Monoclinic FeCo4Ge from first principles

The starting structure is a calculated one from the Alexandria database (agm005871859).

Method
The geometry is from PBEsol (our DFT code, 420 eV cutoff) under symmetry constraints. Single-point runs followed with the hybrid HSE06 (our DFT code). Values from the machine-learned potential SevenNet-l3i5 follow a separate relaxation.

Computing times, on virtual CPUs of a shared AMD EPYC server
Method | k-points | One run
PBEsol (our DFT code) | 12×12×8 | 58 s on 2 CPUs
r2SCAN (VASP) | 12×12×8 | not given
HSE06 (our DFT code) | 11×11×8 | 70 s on 16 CPUs
HISS (our DFT code) | 11×11×8 | 72 s on 16 CPUs
SevenNet-l3i5 | n/a | under 1 s on 1 CPU
PBEsol+DMFT (w2dynamics) | 10×10×8 | not given
One run is the wall time to compute the 6-atom cell from scratch, at fixed geometry with those k-points, plus any analysis of its bands, orbitals and charges, which differs between methods. DMFT's k-points and times are for primitive cells, which can have fewer atoms, and one run covers its bands and all the iterations of its loop.

HSE06 tends to make a metal's bands too wide and its moments too large, so a GGA is often nearer to measurement. The density of states is a broadened average over interpolated bands, and can be 20% or more from the value at the Fermi level itself. Bulk FeCo4Ge was computed with parallel spins. At its relaxed geometry under PBEsol, the lower of two antiparallel starts ends about 40 meV per magnetic atom higher, and no other order was tried.

Structure
The crystal is monoclinic (C2/m). Its primitive cell in extended XYZ format, in Å:
6
Lattice="3.9169 -1.7367 0.0113 3.9169 1.7367 0.0113 -1.5543 0 4.7882" pbc="T T T"
Fe 0 0 0
Co 2.326 0 0.771
Co 3.954 0 4.04
Co 1.589 0 3.217
Co 4.691 0 1.594
Ge -0.777 0 2.394

Stability
At 0 K, PBEsol finds no imaginary vibration at the zone centre, though SevenNet-l3i5 finds a vibration that is very soft or unstable.

Properties
Property | Method and value
Formation energy (eV/atom) | PBEsol gives −0.073, SevenNet-l3i5 gives −0.078
Spin moment per atom (μB) | PBEsol gives 1.23, HSE06 gives 1.70
Volume per atom (Å³) | PBEsol gives 10.87, SevenNet-l3i5 gives 11.37
Bulk modulus (GPa) | PBEsol gives 218, SevenNet-l3i5 gives 194
Density of states at E_F (states/eV per atom) | PBEsol gives 1.02, HSE06 gives 0.27
Shear modulus (GPa) | PBEsol gives 82, SevenNet-l3i5 gives 58

It has no band gap in PBEsol, and the states at the Fermi level are mainly Co d. It has none in HSE06 or HISS either. r2SCAN in our DFT code has no result, as it relaxes the parent to another structure. Dynamical mean-field theory (PBEsol+DMFT in w2dynamics; U = 7.3 eV and J = 0.88 eV on Co d; U = 6.6 eV and J = 0.82 eV on Fe d) describes the paramagnet at 600 K. Such results depend on U and J. The paramagnet is a metal whose quasiparticles are damped, so its mass enhancement is rough. It has a mass enhancement of 2.3 and unscreened d moments of up to 1.5 μB.